Crystal record: LaFe (Cmcm)

This crystal was modelled from LaCo (Cmcm) by replacing Co by Pd, then replacing Pd by Fe.

Our DFT code relaxed the cell in r2SCAN, with our DFT code's soft PAW datasets, plane waves to 500 eV, Gaussian smearing of 0.1 eV. A copy was also relaxed with PBEsol (our DFT code) and the machine-learned potential MACE-MPA-0.

Computing times, on virtual CPUs of a shared Intel Xeon server
Method | k-points | One run
r2SCAN (our DFT code) | 10×10×9 | 3.8 min on 6 CPUs
PBEsol (our DFT code) | 10×10×9 | 3 min on 2 CPUs
rSCAN (VASP) | 10×10×9 | not given
MACE-MPA-0 | n/a | under 1 s on 1 CPU
PBEsol+DMFT (w2dynamics) | 10×8×8 | not given
One run is the wall time to compute the 4-atom cell from scratch, at fixed geometry with those k-points, plus any analysis of its bands, orbitals and charges, which differs between methods. DMFT's k-points and times are for primitive cells, which can have fewer atoms, and one run covers its bands and all the iterations of its loop.

The cell's proportions changed by 28% as it relaxed. r2SCAN tends to overstate a metal's moments. Bulk LaFe was computed with parallel spins. At its relaxed geometry under PBEsol, the lower of two antiparallel starts ends within 15 meV per magnetic atom, so the true order is left open. That test may not hold for r2SCAN, which finds much larger moments.

Property | Method and value
Formation energy (eV/atom) | r2SCAN gives 0.250, PBEsol gives 0.149, MACE-MPA-0 gives 0.112
Spin moment per atom (μB) | r2SCAN gives 0.79, PBEsol gives 0.48
Volume per atom (Å³) | r2SCAN gives 24.76, PBEsol gives 22.14, MACE-MPA-0 gives 24.05
Bulk modulus (GPa) | PBEsol gives 47, MACE-MPA-0 gives 33

It has no band gap in r2SCAN, and the states at the Fermi level are mainly La d and Fe d. The hybrid HSE06 in our DFT code has no result, as it relaxes the crystal to another structure. The hybrid HISS in our DFT code has no result, as it relaxes the crystal to another structure. Dynamical mean-field theory (PBEsol+DMFT in w2dynamics; U = 6.6 eV and J = 0.82 eV on Fe d; no 4f states) describes the paramagnet at 600 K. Such results depend on U and J. The paramagnet is a metal whose quasiparticles are damped, so its mass enhancement is rough. It has a mass enhancement of 2.8 and unscreened d moments of up to 1.5 μB.

At 0 K, PBEsol finds no imaginary vibration at the zone centre. In r2SCAN it is unstable against its elements.

The crystal is orthorhombic (Cmcm). Its primitive cell in POSCAR format:
LaFe
1.0
2.1991 -6.0392 0
2.1994 6.0391 0
0 0 3.728
Fe La
2 2
Direct
0.5601 0.4399 0.25
0.4399 0.5601 0.75
0.8626 0.1374 0.25
0.1374 0.8626 0.75